Relaxed structures: BaRh6Si4

The amount of Sn in BaRh6Si4 was varied, by putting it in place of one Si atom (9-fold site) in cells of 33, 22 and 11 atoms. In each cell the atoms and the lattice relaxed.

BaRh6Si4 (P-6m2), relaxed in PBEsol (our DFT code):
{"group": "P-6m2", "cell": {"a": 7.068, "c": 3.774}, "sites": [["Ba", "1a", 0, 0, 0], ["Rh", "3j", 0.5334, 0.0669, 0], ["Rh", "3k", 0.2028, 0.4056, 0.5], ["Si", "1c", "1/3", "2/3", 0], ["Si", "3k", 0.4115, 0.2057, 0.5]]}

BaRh6Si4 (P-6m2), relaxed in LDA (VASP):
{"group": "P-6m2", "cell": {"a": 7.034, "c": 3.757}, "sites": [["Ba", "1a", 0, 0, 0], ["Rh", "3j", 0.5334, 0.0668, 0], ["Rh", "3k", 0.2027, 0.4055, 0.5], ["Si", "1c", "1/3", "2/3", 0], ["Si", "3k", 0.4108, 0.2054, 0.5]]}

BaRh6Si4 (P-6m2), relaxed in TM (VASP):
{"group": "P-6m2", "cell": {"a": 7.075, "c": 3.798}, "sites": [["Ba", "1a", 0, 0, 0], ["Rh", "3j", 0.5332, 0.0664, 0], ["Rh", "3k", 0.2029, 0.4058, 0.5], ["Si", "1c", "1/3", "2/3", 0], ["Si", "3k", 0.4136, 0.2068, 0.5]]}

BaRh6Si4 (P-6m2), relaxed in HSE06 (our DFT code):
{"group": "P-6m2", "cell": {"a": 7.08, "c": 3.769}, "sites": [["Ba", "1a", 0, 0, 0], ["Rh", "3j", 0.5334, 0.0669, 0], ["Rh", "3k", 0.2026, 0.4052, 0.5], ["Si", "1c", "1/3", "2/3", 0], ["Si", "3k", 0.4137, 0.2069, 0.5]]}

BaRh6Si4 (P-6m2), relaxed in WC (SIESTA):
{"group": "P-6m2", "cell": {"a": 7.102, "c": 3.802}, "sites": [["Ba", "1a", 0, 0, 0], ["Rh", "3j", 0.5334, 0.0668, 0], ["Rh", "3k", 0.2029, 0.4057, 0.5], ["Si", "1c", "1/3", "2/3", 0], ["Si", "3k", 0.4116, 0.2058, 0.5]]}

Sn substituting for Si (9-fold site) in BaRh6Si4 (P-6m2), 8.33% Sn, relaxed in r2SCAN (our DFT code):
{"group": "R32", "cell": {"a": 12.396, "c": 11.494}, "sites": [["Ba", "9d", 0, 0.6705, 0], ["Rh", "9d", 0, 0.2077, 0], ["Rh", "9e", 0, 0.8698, 0.5], ["Rh", "18f", 0.0004, 0.866, 0.8228], ["Rh", "18f", 0.0018, 0.2009, 0.3353], ["Si", "6c", 0, 0, 0.3371], ["Si", "9e", 0, 0.458, 0.5], ["Si", "18f", 0.0006, 0.4598, 0.1648], ["Sn", "3a", 0, 0, 0]]}

Sn substituting for Si (9-fold site) in BaRh6Si4 (P-6m2), 8.33% Sn, relaxed in PBEsol (our DFT code):
{"group": "R32", "cell": {"a": 12.336, "c": 11.406}, "sites": [["Ba", "9e", 0, 0.6706, 0.5], ["Rh", "9d", 0, 0.8694, 0], ["Rh", "9e", 0, 0.2077, 0.5], ["Rh", "18f", 0.0004, 0.8656, 0.3228], ["Rh", "18f", 0.0017, 0.201, 0.8352], ["Si", "6c", 0, 0, 0.163], ["Si", "9d", 0, 0.4595, 0], ["Si", "18f", 0.0006, 0.4616, 0.665], ["Sn", "3b", 0, 0, 0.5]]}

Sn substituting for Si (9-fold site) in BaRh6Si4 (P-6m2), 8.33% Sn, relaxed in HSE06 (our DFT code):
{"group": "R32", "cell": {"a": 12.354, "c": 11.398}, "sites": [["Ba", "9e", 0, 0.6704, 0.5], ["Rh", "9d", 0, 0.8691, 0], ["Rh", "9e", 0, 0.2074, 0.5], ["Rh", "18f", 0.0004, 0.865, 0.323], ["Rh", "18f", 0.0017, 0.2009, 0.8353], ["Si", "6c", 0, 0, 0.1631], ["Si", "9d", 0, 0.4584, 0], ["Si", "18f", 0.0006, 0.4601, 0.6648], ["Sn", "3b", 0, 0, 0.5]]}

Sn substituting for Si (9-fold site) in BaRh6Si4 (P-6m2), 12.5% Sn, relaxed in r2SCAN (our DFT code):
{"group": "P-6m2", "cell": {"a": 7.209, "c": 7.638}, "sites": [["Ba", "1e", "2/3", "1/3", 0], ["Ba", "1f", "2/3", "1/3", 0.5], ["Rh", "3j", 0.2053, 0.4105, 0], ["Rh", "3k", 0.2029, 0.4057, 0.5], ["Rh", "6n", 0.269, 0.1345, 0.2668], ["Si", "1b", 0, 0, 0.5], ["Si", "6n", 0.0827, 0.5413, 0.2511], ["Sn", "1a", 0, 0, 0]]}

Sn substituting for Si (9-fold site) in BaRh6Si4 (P-6m2), 12.5% Sn, relaxed in PBEsol (our DFT code):
{"group": "P-6m2", "cell": {"a": 7.173, "c": 7.58}, "sites": [["Ba", "1e", "2/3", "1/3", 0], ["Ba", "1f", "2/3", "1/3", 0.5], ["Rh", "3j", 0.2053, 0.4106, 0], ["Rh", "3k", 0.2029, 0.4058, 0.5], ["Rh", "6n", 0.27, 0.135, 0.2668], ["Si", "1b", 0, 0, 0.5], ["Si", "6n", 0.0793, 0.5397, 0.251], ["Sn", "1a", 0, 0, 0]]}

Sn substituting for Si (9-fold site) in BaRh6Si4 (P-6m2), 12.5% Sn, relaxed in HSE06 (our DFT code):
{"group": "P-6m2", "cell": {"a": 7.192, "c": 7.559}, "sites": [["Ba", "1e", "2/3", "1/3", 0], ["Ba", "1f", "2/3", "1/3", 0.5], ["Rh", "3j", 0.2049, 0.4099, 0], ["Rh", "3k", 0.2032, 0.4064, 0.5], ["Rh", "6n", 0.2711, 0.1356, 0.2675], ["Si", "1b", 0, 0, 0.5], ["Si", "6n", 0.082, 0.541, 0.2508], ["Sn", "1a", 0, 0, 0]]}

Sn substituting for Si (9-fold site) in BaRh6Si4 (P-6m2), 25% Sn, relaxed in r2SCAN (our DFT code):
{"group": "P-6m2", "cell": {"a": 7.297, "c": 3.842}, "sites": [["Ba", "1a", 0, 0, 0], ["Rh", "3j", 0.08, 0.54, 0], ["Rh", "3k", 0.3819, 0.1909, 0.5], ["Si", "3k", 0.2083, 0.4166, 0.5], ["Sn", "1e", "2/3", "1/3", 0]]}

Sn substituting for Si (9-fold site) in BaRh6Si4 (P-6m2), 25% Sn, relaxed in PBEsol (our DFT code):
{"group": "P-6m2", "cell": {"a": 7.26, "c": 3.81}, "sites": [["Ba", "1a", 0, 0, 0], ["Rh", "3j", 0.0801, 0.54, 0], ["Rh", "3k", 0.3809, 0.1905, 0.5], ["Si", "3k", 0.2068, 0.4136, 0.5], ["Sn", "1e", "2/3", "1/3", 0]]}

Sn substituting for Si (9-fold site) in BaRh6Si4 (P-6m2), 25% Sn, relaxed in LDA (VASP):
{"group": "P-6m2", "cell": {"a": 7.223, "c": 3.788}, "sites": [["Ba", "1a", 0, 0, 0], ["Rh", "3j", 0.0799, 0.5399, 0], ["Rh", "3k", 0.381, 0.1905, 0.5], ["Si", "3k", 0.2064, 0.4129, 0.5], ["Sn", "1e", "2/3", "1/3", 0]]}

Sn substituting for Si (9-fold site) in BaRh6Si4 (P-6m2), 25% Sn, relaxed in TM (VASP):
{"group": "P-6m2", "cell": {"a": 7.264, "c": 3.841}, "sites": [["Ba", "1a", 0, 0, 0], ["Rh", "3j", 0.0797, 0.5399, 0], ["Rh", "3k", 0.3829, 0.1915, 0.5], ["Si", "3k", 0.2079, 0.4158, 0.5], ["Sn", "1e", "2/3", "1/3", 0]]}

Sn substituting for Si (9-fold site) in BaRh6Si4 (P-6m2), 25% Sn, relaxed in HSE06 (our DFT code):
{"group": "P-6m2", "cell": {"a": 7.285, "c": 3.795}, "sites": [["Ba", "1a", 0, 0, 0], ["Rh", "3j", 0.0799, 0.5399, 0], ["Rh", "3k", 0.3782, 0.1891, 0.5], ["Si", "3k", 0.2083, 0.4166, 0.5], ["Sn", "1e", "2/3", "1/3", 0]]}

Sn substituting for Si (9-fold site) in BaRh6Si4 (P-6m2), 25% Sn, relaxed in WC (SIESTA):
{"group": "P-6m2", "cell": {"a": 7.301, "c": 3.844}, "sites": [["Ba", "1a", 0, 0, 0], ["Rh", "3j", 0.0807, 0.5403, 0], ["Rh", "3k", 0.3808, 0.1904, 0.5], ["Si", "3k", 0.2066, 0.4133, 0.5], ["Sn", "1e", "2/3", "1/3", 0]]}
